Sr4Pd8In3Ga (Fmm2)

This crystal was built from SrPd2In (Pmmn) by replacing 25% of the In by Ga in an ordered pattern.

Structure relaxed by r2SCAN in the program VASP. Relaxed separately: PBEsol (VASP) and the machine-learned potential PET-OMat-S.

Computing times, on virtual CPUs of a shared Intel Xeon server
Method | k-points | One run
r2SCAN (VASP) | 5×5×5 | 3.3 min on 12 CPUs
PBEsol (VASP) | 5×5×5 | 2.2 min on 8 CPUs
PET-OMat-S | n/a | under 1 s on 1 CPU
One run is the wall time to compute the 16-atom cell from scratch, at fixed geometry with those k-points, plus any analysis of its bands, orbitals and charges, which differs between methods.

The density of states is a broadened average over interpolated bands, and can be 20% or more from the value at the Fermi level itself.

Property | r2SCAN | PBEsol | PET-OMat-S
Formation energy (eV/atom) | −0.707 | −0.631 | −0.654
Volume per atom (Å³) | 23.42 | 22.70 | 24.09
Bulk modulus (GPa) | n/a | n/a | 45
Density of states within 0.4 eV of E_F (states/eV per atom) | 0.36 | 0.38 | n/a

It has no band gap in r2SCAN, and the states at the Fermi level are mainly Pd d and Pd p.

At 0 K, PET-OMat-S finds no imaginary vibration at the zone centre.

The crystal is orthorhombic, Fmm2 (No. 42), with a = 9.052 Å, b = 14.146 Å, c = 11.705 Å. Its sites are Sr 8c (0, 0.2476, 0.1745), 8d (0.243, 0, 0.3248); Pd 8c (0, 0.3529, 0.4325), 8c (0, 0.1498, 0.4374), 16e (0.242, 0.0970, 0.0679); Ga 4a (0, 0, 0.0626); In 4a (0, 0, 0.5871), 8b (1/4, 1/4, 0.4203).